Relaxed structures from a DFT study of Pt on Zr's site in ZrO2 (P42/nmc)

They can include metastable forms and reference structures, such as a clean host or a free molecule. Learned potentials proposed many of the starting structures, and made any amorphous part.

A periodic cell (O40PtZr19, charge -4), relaxed in r2SCAN:
60
Lattice="3.6008 7.2017 -5.2272 3.6008 7.2017 5.2272 7.2017 -3.6008 -5.2272" pbc="T T T"
O 9.988 2.736 -8.027
O 8.299 4.651 -7.502
O 11.628 5.386 -7.124
Zr 6.48 4.485 -6.519
Zr 10.001 4.427 -6.362
O 6.704 2.655 -5.681
O 9.803 2.603 -5.468
O 9.791 6.357 -5.534
O 6.312 6.314 -5.434
O 13.582 9.671 -5.399
O 8.087 8.138 -5.096
O 4.777 4.318 -5.017
O 8.141 0.769 -4.911
O 11.406 8.169 -4.904
O 8.21 4.516 -4.85
Zr 4.547 6.126 -4.002
Zr 8.232 6.428 -3.991
Zr 11.694 6.359 -4.01
Zr 8.24 9.874 -3.958
Zr 4.332 2.615 -3.889
Zr 8.135 2.642 -3.883
Zr 11.847 9.885 -3.861
Zr 8.209 -0.996 -3.806
O 6.314 -0.517 -3.066
O 6.254 2.569 -3.044
O 6.548 5.802 -2.951
O 6.482 10.185 -2.975
O 10.035 10.175 -2.995
O 9.996 2.597 -2.89
O 9.932 6.053 -2.885
O 2.556 2.576 -2.779
O 8.408 8.148 -2.623
O 4.443 0.973 -2.404
O 4.411 4.361 -2.385
O 11.703 8.085 -2.371
O 8.189 1.009 -2.267
O 8.279 11.801 -2.32
Pt 5.664 7.485 -2.185
O 8.108 4.045 -2.129
Zr 6.334 0.938 -1.425
Zr 6.456 11.581 -1.407
Zr 2.747 0.853 -1.312
Zr 9.905 4.351 -1.265
Zr 6.245 4.532 -1.29
Zr 9.892 8.028 -1.262
Zr 2.649 4.419 -1.205
O 6.164 2.737 -0.371
O 9.816 6.23 -0.373
O 2.635 2.598 -0.228
O 6.376 6.129 -0.068
O 6.248 10.111 -0.026
O 4.411 4.497 0.238
O 8.294 8.168 0.219
O 0.652 0.836 0.417
O 8.283 4.419 0.364
O 4.249 8.058 0.52
Zr 8.166 6.327 1.224
Zr 4.652 6.263 1.39
O 6.446 6.314 2.423
O 4.539 7.814 3.074

A periodic cell (O96PtZr47), relaxed in r2SCAN:
144
Lattice="0 -7.2017 10.4544 7.2017 -10.8025 0 7.2017 10.8025 0" pbc="T T T"
O 8.1 -6.298 0.24
O 4.498 -2.709 0.242
O 4.503 4.505 0.243
O 8.102 8.095 0.244
O 4.502 -6.309 0.268
O 8.092 -2.697 0.276
O 11.714 -2.693 0.275
O 0.893 0.899 0.304
O 4.508 0.902 0.305
O 8.098 0.898 0.265
O 11.704 0.903 0.263
O 8.094 4.489 0.268
Zr 8.146 -8.089 1.308
Zr 4.516 -4.499 1.289
Zr 8.087 -4.506 1.288
Zr 11.717 -4.508 1.288
Zr 0.944 -0.912 1.304
Zr 4.455 -0.917 1.304
Zr 8.074 -0.896 1.307
Zr 11.728 -0.895 1.305
Zr 4.455 2.712 1.309
Zr 8.074 2.692 1.31
Zr 11.73 2.694 1.31
Zr 8.087 6.306 1.289
O 9.902 -7.764 2.215
O 2.699 -1.237 2.213
O 6.351 -8.176 2.346
O 2.702 -4.561 2.314
O 6.302 -4.501 2.328
O 9.9 -4.443 2.314
O 9.902 -0.869 2.318
O 6.251 -0.826 2.347
O 13.555 -0.826 2.346
O 6.248 2.626 2.347
O 9.901 2.67 2.32
O 6.3 6.301 2.331
O 4.524 -6.359 2.88
O 8.06 -6.228 2.875
O 0.86 -2.787 2.871
O 4.543 -2.775 2.87
O 8.08 -2.644 2.882
O 11.724 -2.638 2.884
O 8.077 0.9 2.884
O 11.726 0.901 2.883
O 8.079 4.437 2.883
O 4.54 4.586 2.877
O 8.316 -9.898 2.983
O 4.285 0.9 2.983
Zr 9.901 -6.223 3.841
Zr 2.701 -2.779 3.837
Zr 6.376 -9.9 3.869
Zr 2.702 -6.346 3.89
Zr 6.312 -6.304 3.934
Zr 6.29 -2.698 3.932
Zr 9.901 -2.658 3.891
Zr 13.517 -2.698 3.932
Zr 6.226 0.898 3.87
Zr 9.903 0.899 3.882
Zr 6.287 4.497 3.934
Pt 2.7 0.902 4.313
O 2.666 -1.028 4.85
O 9.934 -7.972 4.854
O 2.703 -4.579 4.936
O 9.898 -4.423 4.945
O 9.907 2.679 4.945
O 6.412 -11.671 4.96
O 6.405 -8.13 4.965
O 6.301 -4.501 4.95
O 13.503 -4.502 4.95
O 6.195 -0.872 4.963
O 9.899 -0.882 4.951
O 6.191 2.668 4.963
O 4.544 -9.905 5.474
O 4.548 -6.343 5.494
O 8.107 -6.252 5.502
O 11.701 -6.244 5.505
O 0.901 -2.757 5.495
O 4.493 -2.748 5.491
O 8.053 -2.66 5.493
O 11.749 -2.658 5.49
O 8.059 0.899 5.474
O 8.057 4.457 5.491
O 8.306 -9.893 5.562
O 4.295 0.894 5.562
Zr 8.101 -11.781 6.531
Zr 4.504 -8.132 6.528
Zr 8.091 -8.024 6.549
Zr 11.703 -8.024 6.537
Zr 0.897 -4.543 6.522
Zr 4.502 -4.54 6.521
Zr 8.104 -4.458 6.529
Zr 11.699 -4.455 6.531
Zr 4.512 -0.978 6.543
Zr 8.102 -0.874 6.533
Zr 11.709 -0.872 6.535
Zr 8.091 2.668 6.531
O 9.902 -11.724 7.537
O 2.699 -8.109 7.539
O 9.902 -8.082 7.543
O 2.7 -4.514 7.542
O 6.303 -11.712 7.566
O 6.3 -8.092 7.572
O 6.302 -4.496 7.566
O 9.901 -4.499 7.564
O 13.501 -4.497 7.566
O 6.302 -0.913 7.568
O 9.903 -0.882 7.552
O 6.299 2.705 7.57
O 8.102 -13.5 8.092
O 4.507 -9.9 8.092
O 8.094 -9.896 8.121
O 0.895 -6.305 8.117
O 4.503 -6.302 8.118
O 8.098 -6.311 8.11
O 11.702 -6.31 8.108
O 4.502 -2.696 8.092
O 8.109 -2.699 8.109
O 11.696 -2.697 8.108
O 4.509 0.893 8.121
O 8.095 0.9 8.092
Zr 6.3 -13.511 9.141
Zr 2.699 -9.91 9.138
Zr 6.313 -9.898 9.148
Zr 9.902 -9.897 9.123
Zr 2.699 -6.3 9.122
Zr 9.901 -6.304 9.15
Zr 2.701 -2.696 9.136
Zr 6.305 -2.709 9.145
Zr 6.29 0.904 9.15
Zr 6.299 -6.304 9.163
Zr 13.499 -6.302 9.161
Zr 9.902 -2.712 9.153
O 2.702 -8.09 10.137
O 2.699 -4.514 10.142
O 6.288 -15.301 10.179
O 6.299 -11.706 10.177
O 9.904 -11.698 10.15
O 6.312 -8.105 10.184
O 9.904 -8.103 10.167
O 13.493 -8.104 10.182
O 6.312 -4.501 10.18
O 9.899 -4.507 10.182
O 6.302 -0.904 10.179
O 9.897 -0.905 10.16

A periodic cell (O96PtZr47, charge +2, atomic moments summing to 1.8 μB), relaxed in r2SCAN:
144
Lattice="0 -7.2017 10.4544 7.2017 -10.8025 0 7.2017 10.8025 0" pbc="T T T"
O 8.105 -6.278 0.231
O 4.496 -2.726 0.237
O 4.503 4.526 0.23
O 8.104 8.076 0.236
O 4.512 -6.324 0.278
O 8.078 -2.688 0.286
O 11.733 -2.687 0.286
O 0.927 0.903 0.341
O 4.481 0.902 0.342
O 8.087 0.896 0.274
O 11.721 0.897 0.271
O 8.089 4.479 0.277
Zr 8.153 -8.051 1.282
Zr 4.529 -4.513 1.296
Zr 8.076 -4.496 1.288
Zr 11.732 -4.495 1.287
Zr 0.947 -0.948 1.277
Zr 4.452 -0.946 1.286
Zr 8.062 -0.893 1.318
Zr 11.744 -0.893 1.318
Zr 8.066 2.68 1.325
Zr 11.74 2.681 1.324
Zr 4.455 2.756 1.274
Zr 8.076 6.29 1.297
O 9.907 -7.757 2.213
O 2.697 -1.251 2.214
O 2.702 -4.552 2.341
O 9.904 -4.457 2.33
O 9.904 -0.866 2.325
O 9.903 2.669 2.338
O 6.386 -8.223 2.374
O 6.306 -4.501 2.352
O 6.221 -0.782 2.378
O 13.589 -0.774 2.374
O 6.216 2.571 2.372
O 6.299 6.3 2.352
O 4.536 -6.38 2.888
O 8.059 -6.225 2.873
O 0.857 -2.791 2.867
O 4.547 -2.784 2.869
O 8.073 -2.62 2.89
O 11.738 -2.619 2.888
O 8.086 0.902 2.892
O 11.722 0.903 2.89
O 8.066 4.421 2.886
O 4.545 4.58 2.871
O 8.4 -9.885 3.068
O 4.204 0.871 3.069
Zr 9.902 -6.167 3.819
Zr 2.704 -2.838 3.818
Zr 6.315 -9.898 3.924
Zr 2.698 -6.371 3.897
Zr 6.315 -6.305 3.947
Zr 6.291 -2.7 3.944
Zr 13.522 -2.703 3.944
Zr 9.907 -2.634 3.892
Zr 6.291 0.896 3.924
Zr 9.905 0.9 3.878
Zr 6.284 4.499 3.947
Pt 2.701 0.9 4.338
O 9.961 -8.068 4.764
O 2.641 -0.935 4.765
O 2.7 -4.603 4.939
O 9.906 -4.401 4.943
O 6.441 -11.68 4.989
O 6.419 -8.119 5.002
O 6.302 -4.503 4.973
O 13.505 -4.504 4.974
O 6.185 -0.884 5
O 9.898 -0.865 4.974
O 6.164 2.676 4.992
O 9.911 2.659 4.972
O 4.592 -9.908 5.466
O 4.546 -6.343 5.505
O 8.187 -6.28 5.498
O 11.639 -6.266 5.5
O 0.966 -2.739 5.487
O 4.416 -2.724 5.484
O 8.057 -2.661 5.499
O 11.755 -2.654 5.496
O 8.013 0.902 5.467
O 8.055 4.449 5.501
O 8.322 -9.884 5.606
O 4.28 0.884 5.608
Zr 4.49 -8.126 6.543
Zr 0.9 -4.542 6.532
Zr 4.499 -4.534 6.534
Zr 8.11 -4.463 6.536
Zr 11.7 -4.458 6.535
Zr 8.118 -0.88 6.543
Zr 8.06 -11.785 6.578
Zr 8.042 -8.021 6.612
Zr 11.746 -8.022 6.588
Zr 4.564 -0.983 6.602
Zr 11.696 -0.88 6.552
Zr 8.108 2.675 6.555
O 9.905 -11.727 7.506
O 9.901 -8.094 7.515
O 2.699 -4.477 7.547
O 6.282 -11.716 7.6
O 2.701 -8.096 7.558
O 6.271 -8.091 7.617
O 6.308 -4.494 7.578
O 9.905 -4.539 7.573
O 13.499 -4.496 7.582
O 6.336 -0.919 7.61
O 9.904 -0.886 7.574
O 6.32 2.705 7.607
O 8.084 -13.482 8.093
O 4.498 -9.905 8.091
O 8.08 -9.9 8.135
O 0.903 -6.286 8.132
O 4.495 -6.277 8.134
O 8.083 -6.331 8.124
O 11.719 -6.333 8.119
O 4.524 -2.682 8.096
O 8.127 -2.72 8.11
O 11.685 -2.713 8.11
O 4.523 0.886 8.134
O 8.106 0.902 8.091
Zr 2.702 -9.933 9.145
Zr 9.902 -9.887 9.125
Zr 2.699 -6.296 9.15
Zr 2.7 -2.677 9.116
Zr 6.285 -13.515 9.151
Zr 6.295 -9.904 9.17
Zr 6.284 -6.302 9.188
Zr 9.903 -6.303 9.154
Zr 13.511 -6.299 9.181
Zr 6.33 -2.713 9.155
Zr 9.905 -2.729 9.175
Zr 6.308 0.901 9.169
O 9.907 -11.68 10.15
O 2.701 -8.106 10.14
O 2.704 -4.488 10.135
O 6.311 -15.3 10.204
O 6.293 -11.711 10.202
O 6.286 -8.108 10.213
O 9.905 -8.105 10.167
O 13.522 -8.104 10.209
O 6.295 -4.498 10.204
O 9.903 -4.52 10.201
O 6.312 -0.907 10.204
O 9.9 -0.924 10.187

A periodic cell (O96PtZr47, charge +4, atomic moments summing to 1.8 μB), relaxed in r2SCAN:
144
Lattice="0 -7.2017 10.4544 7.2017 -10.8025 0 7.2017 10.8025 0" pbc="T T T"
O 8.046 -6.222 0.208
O 4.455 -2.713 0.247
O 8.05 -2.678 0.224
O 8.051 0.903 0.24
O 4.425 4.506 0.235
O 8.056 7.996 0.212
O 4.505 -6.327 0.272
O 11.69 -2.694 0.268
O 4.417 0.901 0.28
O 11.727 0.883 0.253
O 8.074 4.463 0.252
O 0.854 0.893 0.395
Zr 8.014 -7.995 1.178
Zr 0.807 -1.021 1.176
Zr 4.484 -4.522 1.272
Zr 11.687 -4.488 1.255
Zr 8.063 -4.438 1.299
Zr 4.535 -0.925 1.273
Zr 8.077 -0.891 1.293
Zr 11.686 -0.909 1.307
Zr 4.527 2.726 1.268
Zr 8.084 2.67 1.316
Zr 11.678 2.673 1.322
Zr 8.083 6.222 1.322
O 9.781 -8.437 2.289
O 9.9 -4.527 2.343
O 9.867 -0.976 2.318
O 2.575 -0.533 2.274
O 6.355 -8.348 2.402
O 2.707 -4.489 2.39
O 6.252 -4.485 2.36
O 6.3 -0.896 2.356
O 13.548 -0.679 2.401
O 6.297 2.693 2.35
O 9.864 2.759 2.359
O 6.259 6.288 2.353
O 8.096 -6.376 2.828
O 0.91 -2.622 2.827
O 4.422 -2.562 2.842
O 8.101 0.895 2.849
O 11.538 0.897 2.837
O 4.429 4.367 2.841
O 4.545 -6.401 2.885
O 8.08 -2.745 2.86
O 11.748 -2.621 2.878
O 4.579 0.902 2.911
O 8.081 4.539 2.893
Pt 2.806 0.899 3.618
Zr 2.699 -6.34 3.925
Zr 6.305 -6.334 3.945
Zr 9.885 -6.237 3.92
Zr 2.693 -2.794 3.942
Zr 6.279 -2.724 3.89
Zr 9.895 -2.68 3.896
Zr 13.509 -2.686 3.932
Zr 6.269 4.512 3.899
Zr 5.982 -9.91 3.982
Zr 6.359 0.898 4.031
Zr 9.798 0.901 3.951
O 8.151 -9.911 4.173
O 10.193 -8.36 4.788
O 2.993 -0.655 4.782
O 9.902 -4.498 4.934
O 6.294 -11.717 5.045
O 6.298 -8.108 5.048
O 2.711 -4.527 4.968
O 6.339 -4.538 4.963
O 13.535 -4.478 4.967
O 6.377 -0.979 4.962
O 9.89 -0.898 4.967
O 9.899 2.684 4.991
O 6.374 2.773 4.968
O 4.477 -9.911 5.478
O 8.227 -6.369 5.461
O 4.484 -6.301 5.503
O 11.64 -6.313 5.46
O 1.024 -2.658 5.46
O 4.444 -2.708 5.455
O 8.14 -2.729 5.479
O 11.679 -2.719 5.489
O 8.087 0.899 5.485
O 8.145 4.513 5.526
O 8.137 -9.912 5.604
O 4.92 0.895 5.642
Zr 11.746 -8.123 6.532
Zr 8.077 -4.488 6.523
Zr 11.676 -4.519 6.543
Zr 4.532 -0.886 6.523
Zr 8.071 -0.931 6.526
Zr 11.626 -0.946 6.549
Zr 4.417 -8.075 6.567
Zr 0.875 -4.521 6.552
Zr 4.457 -4.496 6.554
Zr 8.068 2.715 6.563
Zr 7.965 -11.821 6.666
Zr 7.967 -8.003 6.672
O 9.868 -11.722 7.456
O 9.875 -8.124 7.461
O 2.655 -8.093 7.61
O 6.279 -4.555 7.575
O 9.867 -4.573 7.569
O 2.663 -4.45 7.583
O 13.473 -4.5 7.586
O 6.307 -0.934 7.608
O 9.854 -0.935 7.593
O 6.3 2.711 7.626
O 6.2 -11.737 7.654
O 6.203 -8.08 7.661
O 8.019 -9.913 8.045
O 8.038 -13.465 8.087
O 4.443 -9.914 8.085
O 8.051 -6.367 8.107
O 4.425 -6.284 8.125
O 11.692 -6.324 8.1
O 8.074 -2.766 8.084
O 4.493 -2.709 8.084
O 11.639 -2.738 8.099
O 4.462 0.871 8.123
O 8.073 0.884 8.079
O 0.873 -6.268 8.161
Zr 2.652 -9.946 9.133
Zr 9.854 -9.888 9.097
Zr 9.898 -6.292 9.127
Zr 2.688 -2.689 9.111
Zr 6.273 -2.71 9.129
Zr 6.276 0.847 9.125
Zr 6.223 -13.487 9.162
Zr 6.218 -9.902 9.162
Zr 2.656 -6.313 9.211
Zr 6.229 -6.291 9.161
Zr 13.463 -6.319 9.17
Zr 9.855 -2.731 9.152
O 9.874 -11.672 10.132
O 9.892 -8.099 10.14
O 6.304 -15.291 10.213
O 6.238 -11.686 10.215
O 2.617 -8.156 10.206
O 13.521 -8.151 10.211
O 6.203 -8.097 10.227
O 2.612 -4.462 10.193
O 6.201 -4.5 10.212
O 9.92 -4.53 10.207
O 6.245 -0.943 10.199
O 9.891 -0.947 10.212

A periodic cell (O96PtZr47, charge -2), relaxed in r2SCAN:
144
Lattice="0 -7.2017 10.4544 7.2017 -10.8025 0 7.2017 10.8025 0" pbc="T T T"
O 4.467 0.896 0.184
O 4.538 -6.296 0.284
O 8.071 -6.298 0.262
O 4.526 -2.68 0.278
O 8.116 -2.684 0.296
O 11.668 -2.725 0.296
O 0.899 0.885 0.257
O 8.121 0.918 0.288
O 11.717 0.897 0.293
O 4.472 4.472 0.3
O 8.112 4.499 0.276
O 8.091 8.047 0.254
Zr 8.029 -8.09 1.241
Zr 4.487 -4.465 1.308
Zr 8.094 -4.484 1.329
Zr 11.679 -4.53 1.331
Zr 0.886 -0.937 1.309
Zr 8.073 -0.88 1.327
Zr 11.663 -0.919 1.314
Zr 4.469 -0.845 1.344
Zr 4.513 2.622 1.346
Zr 8.092 2.714 1.329
Zr 11.674 2.715 1.309
Zr 8.085 6.288 1.344
O 9.837 -8.188 2.305
O 2.701 -4.597 2.314
O 6.284 -4.532 2.336
O 2.696 -1.133 2.265
O 6.295 -1.051 2.338
O 13.436 -1.124 2.28
O 9.889 2.647 2.335
O 6.305 2.783 2.34
O 6.277 6.238 2.344
O 6.291 -8.132 2.356
O 9.886 -4.557 2.364
O 9.872 -0.928 2.364
O 4.623 0.877 2.707
O 7.894 -10.235 2.83
O 4.499 -6.354 2.896
O 8.079 -6.283 2.859
O 0.887 -2.793 2.906
O 4.493 -2.799 2.934
O 8.118 -2.783 2.91
O 11.654 -2.788 2.919
O 8.05 0.876 2.894
O 11.681 0.851 2.89
O 4.462 4.46 2.921
O 8.112 4.493 2.906
Zr 6.207 -9.853 3.948
Pt 9.098 -9.133 3.931
Zr 6.289 -6.293 3.909
Zr 9.857 -6.263 3.923
Zr 2.698 -6.213 3.938
Zr 6.295 -2.704 3.928
Zr 13.485 -2.665 3.922
Zr 2.685 -2.557 3.934
Zr 6.197 0.902 3.918
Zr 9.843 0.917 3.938
Zr 6.279 4.516 3.935
Zr 9.893 -2.7 3.953
O 6.245 -11.659 4.939
O 6.45 -0.901 4.926
O 6.421 2.709 4.937
O 9.937 2.744 4.929
O 6.219 -8.069 4.995
O 10.221 -7.955 5.04
O 6.373 -4.532 4.959
O 9.942 -4.525 4.99
O 13.55 -4.474 4.95
O 2.713 -4.405 4.961
O 9.929 -0.905 4.951
O 2.741 -1.005 5.173
O 4.464 -9.879 5.519
O 8.137 -6.325 5.504
O 4.472 -6.241 5.494
O 0.814 -2.654 5.506
O 4.677 -2.68 5.529
O 8.161 -2.718 5.537
O 11.717 -2.697 5.525
O 8.234 0.917 5.532
O 8.163 4.547 5.504
O 8.132 -9.851 5.556
O 11.905 -6.265 5.573
O 4.778 0.892 5.594
Zr 4.475 -8.055 6.514
Zr 0.903 -4.461 6.519
Zr 4.503 -4.46 6.539
Zr 4.47 -0.863 6.526
Zr 8.095 -0.884 6.532
Zr 11.721 -0.886 6.538
Zr 8.108 2.728 6.504
Zr 8.201 -11.706 6.557
Zr 8.094 -8.051 6.626
Zr 11.732 -8.113 6.556
Zr 8.116 -4.499 6.55
Zr 11.735 -4.492 6.552
O 6.322 -11.695 7.559
O 2.692 -8.083 7.563
O 6.286 -8.074 7.588
O 9.91 -8.097 7.612
O 2.707 -4.483 7.568
O 6.308 -4.512 7.58
O 9.92 -4.512 7.586
O 13.526 -4.447 7.584
O 6.309 -0.917 7.587
O 9.906 -0.918 7.57
O 6.356 2.724 7.583
O 9.934 -11.638 7.686
O 8.141 -13.458 8.11
O 4.501 -9.894 8.117
O 8.095 -9.87 8.143
O 0.901 -6.257 8.1
O 4.494 -6.294 8.082
O 8.107 -6.306 8.132
O 11.721 -6.298 8.148
O 4.495 -2.714 8.134
O 8.102 -2.731 8.135
O 11.711 -2.685 8.133
O 8.108 0.878 8.114
O 4.513 0.949 8.155
Zr 6.317 -13.479 9.138
Zr 2.699 -9.906 9.149
Zr 2.691 -6.297 9.135
Zr 6.275 -6.291 9.145
Zr 9.911 -2.685 9.147
Zr 6.285 -9.886 9.167
Zr 9.906 -9.903 9.186
Zr 9.924 -6.295 9.172
Zr 13.527 -6.326 9.153
Zr 2.72 -2.698 9.189
Zr 6.296 -2.697 9.159
Zr 6.322 0.877 9.156
O 6.32 -15.305 10.178
O 6.319 -11.682 10.177
O 9.878 -11.712 10.238
O 2.673 -8.104 10.158
O 6.327 -8.073 10.188
O 9.912 -8.087 10.21
O 13.506 -8.118 10.172
O 2.661 -4.5 10.185
O 6.289 -4.508 10.199
O 9.938 -4.485 10.192
O 6.266 -0.919 10.199
O 9.944 -0.895 10.178

A periodic cell (O96PtZr47, charge -4), relaxed in r2SCAN:
144
Lattice="0 -7.2017 10.4544 7.2017 -10.8025 0 7.2017 10.8025 0" pbc="T T T"
O 4.498 0.9 0.127
O 0.89 0.875 0.164
O 4.502 -6.288 0.276
O 8.088 -6.342 0.282
O 4.558 -2.681 0.299
O 8.116 -2.71 0.327
O 11.668 -2.721 0.314
O 8.155 0.895 0.326
O 11.643 0.897 0.312
O 4.5 4.49 0.33
O 8.107 4.524 0.286
O 8.055 8.115 0.258
Zr 8.13 -8.181 1.332
Zr 8.102 -4.555 1.319
Zr 0.881 -0.861 1.312
Zr 4.494 -0.801 1.292
Zr 4.469 2.632 1.317
Zr 8.099 2.719 1.334
Zr 11.687 2.713 1.324
Zr 8.091 6.339 1.319
Zr 4.508 -4.46 1.352
Zr 11.687 -4.539 1.351
Zr 8.084 -0.908 1.377
Zr 11.662 -0.898 1.351
O 2.708 -1.218 2.142
O 6.289 -8.03 2.301
O 9.91 -7.931 2.294
O 6.327 -4.627 2.306
O 9.89 -4.479 2.339
O 2.67 -4.449 2.346
O 13.477 -0.978 2.332
O 9.893 2.598 2.327
O 6.297 2.831 2.305
O 6.302 6.266 2.343
O 6.257 -1.01 2.365
O 9.883 -0.909 2.388
O 4.597 0.939 2.635
O 8.003 -9.915 2.695
O 4.447 -6.299 2.862
O 8.113 -6.317 2.931
O 0.841 -2.722 2.88
O 8.097 -2.737 2.933
O 11.686 -2.739 2.919
O 8.05 0.861 2.922
O 11.721 0.862 2.904
O 8.169 4.526 2.88
O 4.562 -2.972 2.976
O 4.505 4.559 2.976
Zr 2.688 -2.583 3.842
Zr 6.353 -9.928 3.869
Zr 9.892 -6.485 3.938
Zr 6.274 -6.315 3.897
Zr 13.478 -2.693 3.921
Zr 6.179 0.888 3.864
Zr 6.347 4.504 3.916
Zr 2.721 -6.181 3.972
Zr 9.882 -2.805 3.963
Zr 6.3 -2.685 3.994
Zr 9.886 0.896 3.957
O 3.846 -0.969 4.466
Pt 9.466 -10.651 4.827
O 6.706 2.702 4.802
O 6.067 -8.121 4.853
O 6.449 -4.537 4.918
O 9.956 -0.982 4.94
O 6.593 -0.866 4.942
O 9.97 2.771 4.903
O 6.188 -11.738 4.953
O 9.953 -4.652 4.977
O 13.604 -4.466 4.96
O 2.847 -4.369 4.975
O 9.971 -8.024 5.229
O 4.38 -9.932 5.546
O 8.005 -6.406 5.526
O 4.523 -6.243 5.486
O 11.684 -2.786 5.535
O 1 -2.649 5.5
O 8.24 4.594 5.5
O 7.744 -9.826 5.577
O 11.983 -6.37 5.57
O 8.23 -2.767 5.554
O 8.411 0.89 5.608
O 5 1.042 5.624
O 4.935 -2.718 5.733
Zr 4.532 -0.801 6.449
Zr 4.52 -8.088 6.465
Zr 8.109 -4.573 6.514
Zr 0.895 -4.442 6.521
Zr 8.114 -0.913 6.535
Zr 11.674 -0.928 6.492
Zr 8.117 2.73 6.47
Zr 8.192 -8.104 6.617
Zr 11.635 -8.107 6.635
Zr 11.697 -4.564 6.555
Zr 4.52 -4.481 6.579
Zr 8.084 -11.74 6.685
O 2.712 -8.097 7.532
O 2.787 -1.173 7.542
O 6.217 -11.729 7.61
O 6.326 -8.158 7.553
O 6.365 -4.615 7.57
O 9.903 -4.609 7.578
O 2.683 -4.514 7.576
O 13.511 -4.534 7.568
O 6.31 -0.93 7.599
O 9.929 -0.942 7.605
O 6.338 2.684 7.554
O 9.896 -8.164 7.763
O 8.058 -13.514 8.134
O 4.497 -9.884 8.146
O 0.897 -6.317 8.057
O 4.518 -6.326 8.05
O 11.681 -2.802 8.136
O 8.115 -2.739 8.133
O 4.464 0.863 8.142
O 8.104 0.856 8.137
O 8.149 -10.044 8.179
O 8.131 -6.383 8.155
O 11.692 -6.353 8.159
O 4.544 -2.939 8.262
Zr 2.701 -9.888 9.136
Zr 2.704 -6.317 9.074
Zr 6.295 -6.297 9.117
Zr 13.543 -6.326 9.119
Zr 6.311 0.885 9.142
Zr 6.26 -13.522 9.19
Zr 6.278 -9.901 9.17
Zr 9.904 -6.29 9.234
Zr 2.715 -2.736 9.165
Zr 6.327 -2.703 9.181
Zr 9.901 -2.663 9.167
Zr 9.918 -9.888 9.268
O 2.706 -8.089 10.119
O 6.257 -15.342 10.166
O 6.32 -11.707 10.184
O 9.895 -11.741 10.186
O 6.346 -8.086 10.189
O 13.445 -8.107 10.168
O 2.687 -4.557 10.183
O 6.361 -4.531 10.178
O 9.894 -4.469 10.188
O 6.287 -0.903 10.194
O 9.912 -0.873 10.203
O 9.902 -8.116 10.281
